Relaxed structures: Mo2VReS8

Biaxial strain was applied to Mo2VReS8 in the (010) plane. Positive strain is tensile. Indices refer to the conventional cell of the ordered crystal (Imm2). On the hexagonal axes of the simpler crystal in which V and Re aren't told apart, (010) is of the type {0001}. The atoms and the rest of the lattice relaxed, so that the only stress is the imposed one.

Mo2VReS8 (Imm2), relaxed in rev-vdW-DF2 (VASP):
{"group": "Imm2", "cell": {"a": 3.14, "b": 24.57, "c": 5.447}, "sites": [["Mo", "4d", 0, 0.25, 0.6669], ["Re", "2b", 0, 0.5, 0.3347], ["S", "4d", 0, 0.0622, 0.661], ["S", "4d", 0, 0.1858, 0.3337], ["S", "4d", 0, 0.3142, 0.3335], ["S", "4d", 0, 0.4382, 0.6709], ["V", "2a", 0, 0, 0.3332]]}

Mo2VReS8 (Imm2), -2.4% biaxial strain in the (010) plane, relaxed in r2SCAN+D3(BJ) (VASP):
{"group": "Imm2", "cell": {"a": 3.065, "b": 24.804, "c": 5.319}, "sites": [["Mo", "4d", 0, 0.25, 0.6671], ["Re", "2b", 0, 0.5, 0.3342], ["S", "4d", 0, 0.0619, 0.6605], ["S", "4d", 0, 0.186, 0.334], ["S", "4d", 0, 0.3141, 0.3338], ["S", "4d", 0, 0.4385, 0.6709], ["V", "2a", 0, 0, 0.3334]]}

Mo2VReS8 (Imm2), -2.4% biaxial strain in the (010) plane, relaxed in rev-vdW-DF2 (VASP):
{"group": "Imm2", "cell": {"a": 3.065, "b": 24.834, "c": 5.317}, "sites": [["Mo", "4d", 0, 0.25, 0.6669], ["Re", "2b", 0, 0.5, 0.3345], ["S", "4d", 0, 0.0626, 0.6604], ["S", "4d", 0, 0.1854, 0.3337], ["S", "4d", 0, 0.3146, 0.3336], ["S", "4d", 0, 0.4379, 0.6714], ["V", "2a", 0, 0, 0.3335]]}

Mo2VReS8 (Imm2), -1.2% biaxial strain in the (010) plane, relaxed in r2SCAN+D3(BJ) (VASP):
{"group": "Imm2", "cell": {"a": 3.103, "b": 24.683, "c": 5.384}, "sites": [["Mo", "4d", 0, 0.25, 0.6671], ["Re", "2b", 0, 0.5, 0.3343], ["S", "4d", 0, 0.0617, 0.6608], ["S", "4d", 0, 0.1862, 0.3339], ["S", "4d", 0, 0.3138, 0.3337], ["S", "4d", 0, 0.4386, 0.6706], ["V", "2a", 0, 0, 0.3334]]}

Mo2VReS8 (Imm2), -1.2% biaxial strain in the (010) plane, relaxed in rev-vdW-DF2 (VASP):
{"group": "Imm2", "cell": {"a": 3.103, "b": 24.701, "c": 5.382}, "sites": [["Mo", "4d", 0, 0.25, 0.6669], ["Re", "2b", 0, 0.5, 0.3347], ["S", "4d", 0, 0.0624, 0.6607], ["S", "4d", 0, 0.1856, 0.3337], ["S", "4d", 0, 0.3144, 0.3335], ["S", "4d", 0, 0.4381, 0.6712], ["V", "2a", 0, 0, 0.3333]]}

Mo2VReS8 (Imm2), +1.2% biaxial strain in the (010) plane, relaxed in r2SCAN+D3(BJ) (VASP):
{"group": "Imm2", "cell": {"a": 3.178, "b": 24.454, "c": 5.515}, "sites": [["Mo", "4d", 0, 0.25, 0.6667], ["Re", "2b", 0, 0.5, 0.3347], ["S", "4d", 0, 0.0613, 0.6619], ["S", "4d", 0, 0.1866, 0.3336], ["S", "4d", 0, 0.3134, 0.3333], ["S", "4d", 0, 0.439, 0.6703], ["V", "2a", 0, 0, 0.3338]]}

Mo2VReS8 (Imm2), +1.2% biaxial strain in the (010) plane, relaxed in rev-vdW-DF2 (VASP):
{"group": "Imm2", "cell": {"a": 3.178, "b": 24.445, "c": 5.513}, "sites": [["Mo", "4d", 0, 0.25, 0.6669], ["Re", "2b", 0, 0.5, 0.3348], ["S", "4d", 0, 0.062, 0.6614], ["S", "4d", 0, 0.186, 0.3337], ["S", "4d", 0, 0.314, 0.3335], ["S", "4d", 0, 0.4383, 0.6705], ["V", "2a", 0, 0, 0.3331]]}

Mo2VReS8 (Imm2), +2.4% biaxial strain in the (010) plane, relaxed in r2SCAN+D3(BJ) (VASP):
{"group": "Imm2", "cell": {"a": 3.216, "b": 24.341, "c": 5.581}, "sites": [["Mo", "4d", 0, 0.25, 0.3334], ["Re", "2b", 0, 0.5, 0.6651], ["S", "4d", 0, 0.0611, 0.3376], ["S", "4d", 0, 0.1868, 0.6665], ["S", "4d", 0, 0.3132, 0.6668], ["S", "4d", 0, 0.4391, 0.33], ["V", "2a", 0, 0, 0.6661]]}

Mo2VReS8 (Imm2), +2.4% biaxial strain in the (010) plane, relaxed in rev-vdW-DF2 (VASP):
{"group": "Imm2", "cell": {"a": 3.216, "b": 24.325, "c": 5.578}, "sites": [["Mo", "4d", 0, 0.25, 0.6667], ["Re", "2b", 0, 0.5, 0.335], ["S", "4d", 0, 0.0618, 0.662], ["S", "4d", 0, 0.1862, 0.3336], ["S", "4d", 0, 0.3138, 0.3334], ["S", "4d", 0, 0.4384, 0.6702], ["V", "2a", 0, 0, 0.3332]]}

Mo2VReS8 (Imm2), +2.4% biaxial strain in the (010) plane, other dimensions held, relaxed in r2SCAN+D3(BJ) (VASP):
{"group": "Imm2", "cell": {"a": 3.216, "b": 24.564, "c": 5.581}, "sites": [["Mo", "4d", 0, 0.25, 0.3335], ["Re", "2b", 0, 0.5, 0.665], ["S", "4d", 0, 0.0606, 0.3376], ["S", "4d", 0, 0.1873, 0.6666], ["S", "4d", 0, 0.3127, 0.6668], ["S", "4d", 0, 0.4396, 0.33], ["V", "2a", 0, 0, 0.6661]]}

Mo2VReS8 (Imm2), +2.4% biaxial strain in the (010) plane, other dimensions held, relaxed in rev-vdW-DF2 (VASP):
{"group": "Imm2", "cell": {"a": 3.216, "b": 24.57, "c": 5.578}, "sites": [["Mo", "4d", 0, 0.25, 0.6669], ["Re", "2b", 0, 0.5, 0.3348], ["S", "4d", 0, 0.0612, 0.6618], ["S", "4d", 0, 0.1868, 0.3337], ["S", "4d", 0, 0.3132, 0.3335], ["S", "4d", 0, 0.439, 0.67], ["V", "2a", 0, 0, 0.3332]]}
